Computed properties of V3NbWMo3 (Cmm2)

V3NbWMo3 was derived from Ta3NbWMo3 (Cmm2; itself made from TaMo by substitution) by replacing Ta by V.

Structure relaxed by PBE in the program VASP. Relaxed separately: the machine-learned potential MACE-MPA-0.

Computing times, on virtual CPUs of a shared server
Method | k-points | One run
PBE (VASP) | 13×13×2 | not given
MS2 (GPAW) | 13×13×2 | 7 min on 8 CPUs
MACE-MPA-0 | n/a | under 1 s on 1 CPU
One run is the wall time to compute the 8-atom cell from scratch, at fixed geometry with those k-points, plus any analysis of its bands, orbitals and charges, which differs between methods.

The density of states is a broadened average over interpolated bands, and can be 20% or more from the value at the Fermi level itself.

Property | Method and value
Formation energy (eV/atom) | PBE gives −0.079, MACE-MPA-0 gives −0.080
Volume per atom (Å³) | PBE gives 15.21, MACE-MPA-0 gives 15.34
Bulk modulus (GPa) | MACE-MPA-0 gives 261
Density of states at E_F (states/eV per atom) | PBE gives 0.83

It has no band gap in PBE, and the states at the Fermi level are mainly V d and Mo d.

At 0 K, MACE-MPA-0 finds no imaginary vibration at the zone centre.

The crystal is orthorhombic, Cmm2 (No. 35), with a = 3.129 Å, b = 4.483 Å, c = 17.351 Å. Its sites are Nb 2b (0, 1/2, 0.1239); Mo 2a (0, 0, 0.9890), 2a (0, 0, 0.5040), 2a (0, 0, 0.7469); V 2b (0, 1/2, 0.3827), 2b (0, 1/2, 0.6254), 2b (0, 1/2, 0.8683); W 2a (0, 0, 0.2598).